Relaxed structures: Y2Cu4GaAl3

In Y2Cu4GaAl3, one Ga atom in 4 was replaced by Si or Ge. All runs used one cell of 40 atoms, in which the atoms and the lattice relaxed.

Y2Cu4GaAl3 (P-4m2), relaxed in r2SCAN:
{"group": "P-4m2", "cell": {"a": 4.102, "c": 10.11}, "sites": [["Al", "1d", 0, 0, 0.5], ["Al", "2g", 0, 0.5, 0.8727], ["Cu", "1a", 0, 0, 0], ["Cu", "1b", 0.5, 0.5, 0], ["Cu", "2g", 0, 0.5, 0.6351], ["Ga", "1c", 0.5, 0.5, 0.5], ["Y", "2g", 0, 0.5, 0.2491]]}

Y2Cu4GaAl3 (P-4m2), relaxed in r2SCAN+rVV10:
{"group": "P-4m2", "cell": {"a": 4.091, "c": 10.073}, "sites": [["Al", "1d", 0, 0, 0.5], ["Al", "2g", 0, 0.5, 0.8725], ["Cu", "1a", 0, 0, 0], ["Cu", "1b", 0.5, 0.5, 0], ["Cu", "2g", 0, 0.5, 0.6351], ["Ga", "1c", 0.5, 0.5, 0.5], ["Y", "2g", 0, 0.5, 0.2492]]}

Y2Cu4GaAl3 (P-4m2), relaxed in HSE06:
{"group": "P-4m2", "cell": {"a": 4.12, "c": 10.208}, "sites": [["Al", "1d", 0, 0, 0.5], ["Al", "2g", 0, 0.5, 0.8728], ["Cu", "1a", 0, 0, 0], ["Cu", "1b", 0.5, 0.5, 0], ["Cu", "2g", 0, 0.5, 0.636], ["Ga", "1c", 0.5, 0.5, 0.5], ["Y", "2g", 0, 0.5, 0.2492]]}

Si substituting for Ga in Y2Cu4GaAl3 (P-4m2), 1 in 4, relaxed in r2SCAN:
{"group": "I-4m2", "cell": {"a": 8.18, "c": 20.224}, "sites": [["Al", "8h", 0.2485, 0.2515, 0.25], ["Al", "8i", 0, 0.2497, 0.5646], ["Al", "8i", 0, 0.2498, 0.0635], ["Cu", "2a", 0, 0, 0], ["Cu", "2b", 0, 0, 0.5], ["Cu", "4f", 0, 0.5, 0.5005], ["Cu", "8g", 0.2491, 0.2491, 0.5], ["Cu", "8i", 0, 0.2498, 0.182], ["Cu", "8i", 0, 0.2561, 0.684], ["Ga", "2c", 0, 0.5, 0.25], ["Ga", "4e", 0, 0, 0.2502], ["Si", "2d", 0, 0.5, 0.75], ["Y", "8i", 0, 0.2496, 0.3754], ["Y", "8i", 0, 0.2505, 0.8748]]}

Si substituting for Ga in Y2Cu4GaAl3 (P-4m2), 1 in 4, relaxed in PBEsol:
{"group": "I-4m2", "cell": {"a": 8.131, "c": 20.117}, "sites": [["Al", "8h", 0.2485, 0.2515, 0.75], ["Al", "8i", 0, 0.2496, 0.0651], ["Al", "8i", 0, 0.2498, 0.564], ["Cu", "2a", 0, 0, 0], ["Cu", "2b", 0, 0, 0.5], ["Cu", "4f", 0, 0.5, 0.0005], ["Cu", "8g", 0.249, 0.249, 0], ["Cu", "8i", 0, 0.2497, 0.682], ["Cu", "8i", 0, 0.256, 0.184], ["Ga", "2d", 0, 0.5, 0.75], ["Ga", "4e", 0, 0, 0.2497], ["Si", "2c", 0, 0.5, 0.25], ["Y", "8i", 0, 0.2497, 0.8753], ["Y", "8i", 0, 0.2506, 0.3746]]}

Si substituting for Ga in Y2Cu4GaAl3 (P-4m2), 1 in 4, relaxed in r2SCAN+rVV10:
{"group": "I-4m2", "cell": {"a": 8.157, "c": 20.158}, "sites": [["Al", "8h", 0.2485, 0.2515, 0.75], ["Al", "8i", 0, 0.2497, 0.0646], ["Al", "8i", 0, 0.2498, 0.5636], ["Cu", "2a", 0, 0, 0], ["Cu", "2b", 0, 0, 0.5], ["Cu", "4f", 0, 0.5, 0.0005], ["Cu", "8g", 0.2492, 0.2492, 0], ["Cu", "8i", 0, 0.2498, 0.682], ["Cu", "8i", 0, 0.2559, 0.184], ["Ga", "2d", 0, 0.5, 0.75], ["Ga", "4e", 0, 0, 0.2498], ["Si", "2c", 0, 0.5, 0.25], ["Y", "8i", 0, 0.2496, 0.8754], ["Y", "8i", 0, 0.2505, 0.3748]]}

Si substituting for Ga in Y2Cu4GaAl3 (P-4m2), 1 in 4, relaxed in HSE06:
{"group": "I-4m2", "cell": {"a": 8.217, "c": 20.401}, "sites": [["Al", "8h", 0.2482, 0.2518, 0.25], ["Al", "8i", 0, 0.2495, 0.5646], ["Al", "8i", 0, 0.2495, 0.0634], ["Cu", "2a", 0, 0, 0], ["Cu", "2b", 0, 0, 0.5], ["Cu", "4f", 0, 0.5, 0.5006], ["Cu", "8g", 0.2491, 0.2491, 0.5], ["Cu", "8i", 0, 0.2496, 0.1815], ["Cu", "8i", 0, 0.2559, 0.6838], ["Ga", "2c", 0, 0.5, 0.25], ["Ga", "4e", 0, 0, 0.2501], ["Si", "2d", 0, 0.5, 0.75], ["Y", "8i", 0, 0.2495, 0.3754], ["Y", "8i", 0, 0.2513, 0.8744]]}

Ge substituting for Ga in Y2Cu4GaAl3 (P-4m2), 1 in 4, relaxed in r2SCAN:
{"group": "I-4m2", "cell": {"a": 8.187, "c": 20.284}, "sites": [["Al", "8h", 0.247, 0.253, 0.25], ["Al", "8i", 0, 0.2496, 0.5642], ["Al", "8i", 0, 0.2497, 0.0632], ["Cu", "2a", 0, 0, 0], ["Cu", "2b", 0, 0, 0.5], ["Cu", "4f", 0, 0.5, 0.5006], ["Cu", "8g", 0.2492, 0.2492, 0.5], ["Cu", "8i", 0, 0.25, 0.1814], ["Cu", "8i", 0, 0.2504, 0.683], ["Ga", "2c", 0, 0.5, 0.25], ["Ga", "4e", 0, 0, 0.2493], ["Ge", "2d", 0, 0.5, 0.75], ["Y", "8i", 0, 0.25, 0.3758], ["Y", "8i", 0, 0.2505, 0.8751]]}

Ge substituting for Ga in Y2Cu4GaAl3 (P-4m2), 1 in 4, relaxed in PBEsol:
{"group": "I-4m2", "cell": {"a": 8.139, "c": 20.161}, "sites": [["Al", "8h", 0.2472, 0.2529, 0.75], ["Al", "8i", 0, 0.2496, 0.0647], ["Al", "8i", 0, 0.2498, 0.5636], ["Cu", "2a", 0, 0, 0], ["Cu", "2b", 0, 0, 0.5], ["Cu", "4f", 0, 0.5, 0.0006], ["Cu", "8g", 0.2491, 0.2491, 0], ["Cu", "8i", 0, 0.2501, 0.6814], ["Cu", "8i", 0, 0.2503, 0.183], ["Ga", "2d", 0, 0.5, 0.75], ["Ga", "4e", 0, 0, 0.2508], ["Ge", "2c", 0, 0.5, 0.25], ["Y", "8i", 0, 0.25, 0.8757], ["Y", "8i", 0, 0.2505, 0.375]]}

Ge substituting for Ga in Y2Cu4GaAl3 (P-4m2), 1 in 4, relaxed in r2SCAN+rVV10:
{"group": "I-4m2", "cell": {"a": 8.163, "c": 20.21}, "sites": [["Al", "8h", 0.247, 0.253, 0.75], ["Al", "8i", 0, 0.2496, 0.0643], ["Al", "8i", 0, 0.2497, 0.5633], ["Cu", "2a", 0, 0, 0], ["Cu", "2b", 0, 0, 0.5], ["Cu", "4f", 0, 0.5, 0.0006], ["Cu", "8g", 0.2493, 0.2493, 0], ["Cu", "8i", 0, 0.25, 0.6815], ["Cu", "8i", 0, 0.2504, 0.1831], ["Ga", "2d", 0, 0.5, 0.75], ["Ga", "4e", 0, 0, 0.2507], ["Ge", "2c", 0, 0.5, 0.25], ["Y", "8i", 0, 0.25, 0.8757], ["Y", "8i", 0, 0.2505, 0.3751]]}

Ge substituting for Ga in Y2Cu4GaAl3 (P-4m2), 1 in 4, relaxed in HSE06:
{"group": "I-4m2", "cell": {"a": 8.227, "c": 20.446}, "sites": [["Al", "8h", 0.2469, 0.2531, 0.75], ["Al", "8i", 0, 0.2494, 0.0642], ["Al", "8i", 0, 0.2494, 0.5631], ["Cu", "2a", 0, 0, 0], ["Cu", "2b", 0, 0, 0.5], ["Cu", "4f", 0, 0.5, 0.0006], ["Cu", "8g", 0.2492, 0.2492, 0], ["Cu", "8i", 0, 0.25, 0.6809], ["Cu", "8i", 0, 0.2504, 0.1827], ["Ga", "2d", 0, 0.5, 0.75], ["Ga", "4e", 0, 0, 0.2508], ["Ge", "2c", 0, 0.5, 0.25], ["Y", "8i", 0, 0.25, 0.8758], ["Y", "8i", 0, 0.2512, 0.3748]]}
